Relaxed structures: HfTeSe

Shear strain was applied to HfTeSe between [1-100] and [11-20]. The strain is the decrease of the right angle between them, in hundredths of a radian. Only the atoms relaxed in the strained cells.

HfTeSe (P-3m1), relaxed in PBE+D3(BJ) (VASP):
{"group": "P-3m1", "cell": {"a": 3.779, "c": 25.499}, "sites": [["Hf", "2c", 0, 0, 0.1316], ["Hf", "2c", 0, 0, 0.3819], ["Se", "2d", "1/3", "2/3", 0.3205], ["Se", "2d", "1/3", "2/3", 0.5572], ["Te", "2d", "1/3", "2/3", 0.0593], ["Te", "2d", "1/3", "2/3", 0.7962]]}

HfTeSe (P-3m1), relaxed in optB88-vdW (CP2K):
{"group": "P-3m1", "cell": {"a": 3.869, "c": 26.219}, "sites": [["Hf", "2c", 0, 0, 0.133], ["Hf", "2c", 0, 0, 0.3839], ["Se", "2d", "1/3", "2/3", 0.3252], ["Se", "2d", "1/3", "2/3", 0.5579], ["Te", "2d", "1/3", "2/3", 0.0636], ["Te", "2d", "1/3", "2/3", 0.7977]]}

HfTeSe (P-3m1), +0.75% shear strain between [1-100] and [11-20], relaxed in PBE+D3(BJ) (VASP):
{"group": "P-1", "cell": {"a": 3.767, "b": 3.779, "c": 25.499, "alpha": 90.0, "beta": 90.0, "gamma": 119.68}, "sites": [["Hf", "2i", 0, 0.0005, 0.8684], ["Hf", "2i", 0, 0.0003, 0.6181], ["Se", "2i", 0.3333, 0.6653, 0.4428], ["Se", "2i", 0.3334, 0.6661, 0.6795], ["Te", "2i", 0.3333, 0.665, 0.2038], ["Te", "2i", 0.3333, 0.6661, 0.9407]]}

HfTeSe (P-3m1), +1.5% shear strain between [1-100] and [11-20], relaxed in PBE+D3(BJ) (VASP):
{"group": "P-1", "cell": {"a": 3.755, "b": 3.779, "c": 25.499, "alpha": 90.0, "beta": 90.0, "gamma": 119.35}, "sites": [["Hf", "2i", 0, 0.9995, 0.3819], ["Hf", "2i", 0, 0.999, 0.1316], ["Se", "2i", 0.3334, 0.6655, 0.6795], ["Se", "2i", 0.3334, 0.6641, 0.4428], ["Te", "2i", 0.3333, 0.6654, 0.9407], ["Te", "2i", 0.3334, 0.6634, 0.2038]]}

HfTeSe (P-3m1), +1.5% shear strain between [1-100] and [11-20], relaxed in optB88-vdW (CP2K):
{"group": "P-1", "cell": {"a": 3.844, "b": 3.869, "c": 26.217, "alpha": 90.0, "beta": 90.0, "gamma": 119.35}, "sites": [["Hf", "2i", 0.0004, 0, 0.616], ["Hf", "2i", 0.0012, 0.0043, 0.8666], ["Se", "2i", 0.3333, 0.6647, 0.4422], ["Se", "2i", 0.3335, 0.6658, 0.6747], ["Te", "2i", 0.3325, 0.6605, 0.2028], ["Te", "2i", 0.3341, 0.6683, 0.936]]}

HfTeSe (P-3m1), +2.25% shear strain between [1-100] and [11-20], relaxed in PBE+D3(BJ) (VASP):
{"group": "P-1", "cell": {"a": 3.742, "b": 3.779, "c": 25.499, "alpha": 90.0, "beta": 90.0, "gamma": 119.03}, "sites": [["Hf", "2i", 0.0001, 0.9992, 0.3819], ["Hf", "2i", 0.0001, 0.9985, 0.1316], ["Se", "2i", 0.3334, 0.665, 0.6795], ["Se", "2i", 0.3335, 0.6628, 0.4428], ["Te", "2i", 0.3333, 0.6648, 0.9407], ["Te", "2i", 0.3335, 0.6617, 0.2038]]}

HfTeSe (P-3m1), +2.25% shear strain between [1-100] and [11-20], relaxed in optB88-vdW (CP2K):
{"group": "P-1", "cell": {"a": 3.831, "b": 3.869, "c": 26.217, "alpha": 90.0, "beta": 90.0, "gamma": 119.03}, "sites": [["Hf", "2i", 0.0004, 0.0057, 0.8666], ["Hf", "2i", 0.0034, 0.0083, 0.3835], ["Se", "2i", 0.3308, 0.6581, 0.6751], ["Se", "2i", 0.3361, 0.671, 0.4417], ["Te", "2i", 0.3331, 0.6582, 0.2026], ["Te", "2i", 0.3338, 0.6686, 0.9361]]}
